W4S4TeSe3 (Cm)

This crystal was derived from WSSe (P3m1) by replacing 25% of the Se by Te in an ordered pattern.

Structure relaxed by r2SCAN+D3(BJ) in the program VASP. Also run on that structure: the hybrid HSE06+D3(BJ) (VASP). Relaxed separately: the machine-learned potential PET-MAD-S 1.6+D3(BJ).

Computing times, on virtual CPUs of a shared Intel Xeon server
Method | k-points | One run
r2SCAN+D3(BJ) (VASP) | 7×7×7 | 4.5 min on 8 CPUs
HSE06+D3(BJ) (VASP) | 4×4×4 | 52 min on 16 CPUs
PET-MAD-S 1.6+D3(BJ) | n/a | under 1 s on 1 CPU
One run is the wall time to compute the 12-atom cell from scratch, at fixed geometry with those k-points, plus any analysis of its bands, orbitals and charges, which differs between methods.

Spin-orbit coupling is left out of the properties listed below, though the crystal holds Te and W. The formation energy's elemental references include the S8 molecule.

The crystal is monoclinic (Cm). Its primitive cell in fractional coordinates:
a, b, c = 3.257, 5.635, 13.347 Å; α, β, γ = 102.14°, 97.01°, 90°
S 0.9486 0.2834 0.8973
S 0.4488 0.7819 0.8975
S 0.5671 0.9008 0.1342
S 0.0672 0.4005 0.1343
Te 0.8269 0.8265 0.6538
Se 0.3179 0.3173 0.6358
Se 0.6886 0.6892 0.3772
Se 0.1874 0.1862 0.3749
W 0.0078 0.0083 0.0156
W 0.508 0.5082 0.016
W 0.7528 0.0888 0.5057
W 0.2527 0.5826 0.5053

Property | Method and value
Band gap (eV) | r2SCAN+D3(BJ) gives 0.68, HSE06+D3(BJ) gives 0.99
Formation energy (eV/atom) | r2SCAN+D3(BJ) gives −0.698, PET-MAD-S 1.6+D3(BJ) gives −0.726
Volume per atom (Å³) | r2SCAN+D3(BJ) gives 19.80, PET-MAD-S 1.6+D3(BJ) gives 19.84
Bulk modulus (GPa) | PET-MAD-S 1.6+D3(BJ) gives 57

In r2SCAN+D3(BJ) the gap is nearly direct in this ordered cell; the valence edge is mainly W d; the conduction edge is mainly W d.

At 0 K, PET-MAD-S 1.6+D3(BJ) finds no imaginary vibration in a supercell of 24 atoms.